Relaxed structures: SrMgZn

Films of SrMgZn with (11-20) faces were cut to different thicknesses. Each has the bulk's composition, and bare surfaces. The in-plane lattice was held at the bulk's, and all atoms relaxed.

The (11-20) surface of SrMgZn (P-6m2), 4.8 Å film, relaxed in PBEsol:
6
Lattice="4.1667 0 0 0 8.3678 0 0 0 15.407" pbc="T T F"
Mg 2.083 1.247 6.194
Sr 0 4.373 6.563
Zn 2.083 6.931 6.955
Zn 2.083 2.747 8.452
Sr 0 0.189 8.844
Mg 2.083 5.431 9.213

The (11-20) surface of SrMgZn (P-6m2), 4.8 Å film, relaxed in r2SCAN:
6
Lattice="4.2855 0 0 0 8.4201 0 0 0 15.407" pbc="T T F"
Mg 2.143 1.232 6.199
Sr 0 4.413 6.532
Zn 2.143 6.985 7.003
Zn 2.143 2.774 8.404
Sr 0 0.203 8.875
Mg 2.143 5.443 9.208

The (11-20) surface of SrMgZn (P-6m2), 7.2 Å film, relaxed in PBEsol:
9
Lattice="4.1667 0 0 0 8.3678 0 0 0 17.814" pbc="T T F"
Mg 2.083 1.328 6.412
Sr 0 4.276 6.552
Zn 2.083 6.976 6.683
Sr 0 0.025 8.907
Zn 2.083 2.787 8.907
Mg 2.083 5.501 8.907
Zn 2.083 6.976 11.13
Sr 0 4.276 11.262
Mg 2.083 1.328 11.402

The (11-20) surface of SrMgZn (P-6m2), 7.2 Å film, relaxed in r2SCAN:
9
Lattice="4.2855 0 0 0 8.4201 0 0 0 17.814" pbc="T T F"
Mg 2.143 1.331 6.415
Sr 0 4.311 6.537
Zn 2.143 7.029 6.695
Sr 0 0.02 8.907
Zn 2.143 2.796 8.907
Mg 2.143 5.523 8.907
Zn 2.143 7.029 11.118
Sr 0 4.311 11.277
Mg 2.143 1.331 11.399

The (11-20) surface of SrMgZn (P-6m2), 9.6 Å film, relaxed in PBEsol:
12
Lattice="4.1667 0 0 0 8.3678 0 0 0 20.2209" pbc="T T F"
Mg 2.083 1.32 6.367
Sr 0 4.309 6.619
Zn 2.083 6.987 6.771
Zn 2.083 2.779 8.789
Sr 0 8.358 8.867
Mg 2.083 5.535 9.052
Mg 2.083 1.351 11.169
Sr 0 4.174 11.354
Zn 2.083 6.963 11.431
Zn 2.083 2.803 13.45
Sr 0 0.125 13.602
Mg 2.083 5.504 13.854

The (11-20) surface of SrMgZn (P-6m2), 9.6 Å film, relaxed in r2SCAN:
12
Lattice="4.2855 0 0 0 8.4201 0 0 0 20.2209" pbc="T T F"
Mg 2.143 1.328 6.36
Sr 0 4.342 6.605
Zn 2.143 7.048 6.792
Zn 2.143 2.786 8.776
Sr 0 8.406 8.868
Mg 2.143 5.561 9.048
Mg 2.143 1.351 11.173
Sr 0 4.195 11.353
Zn 2.143 6.996 11.445
Zn 2.143 2.838 13.428
Sr 0 0.132 13.616
Mg 2.143 5.538 13.861

The (11-20) surface of SrMgZn (P-6m2), 12.0 Å film, relaxed in PBEsol:
15
Lattice="4.1667 0 0 0 8.3678 0 0 0 22.6279" pbc="T T F"
Mg 2.083 1.333 6.429
Sr 0 4.311 6.582
Zn 2.083 6.987 6.781
Zn 2.083 2.785 8.828
Sr 0 0.008 8.952
Mg 2.083 5.529 9.022
Mg 2.083 1.39 11.314
Sr 0 4.107 11.314
Zn 2.083 6.99 11.314
Mg 2.083 5.529 13.606
Sr 0 0.008 13.676
Zn 2.083 2.785 13.8
Zn 2.083 6.987 15.847
Sr 0 4.311 16.046
Mg 2.083 1.333 16.199

The (11-20) surface of SrMgZn (P-6m2), 12.0 Å film, relaxed in r2SCAN:
15
Lattice="4.2855 0 0 0 8.4201 0 0 0 22.6279" pbc="T T F"
Mg 2.143 1.341 6.426
Sr 0 4.345 6.562
Zn 2.143 7.046 6.79
Zn 2.143 2.8 8.817
Sr 0 0.005 8.944
Mg 2.143 5.555 9.013
Mg 2.143 1.39 11.314
Sr 0 4.129 11.314
Zn 2.143 7.028 11.314
Mg 2.143 5.555 13.615
Sr 0 0.005 13.684
Zn 2.143 2.8 13.811
Zn 2.143 7.046 15.838
Sr 0 4.345 16.066
Mg 2.143 1.341 16.202
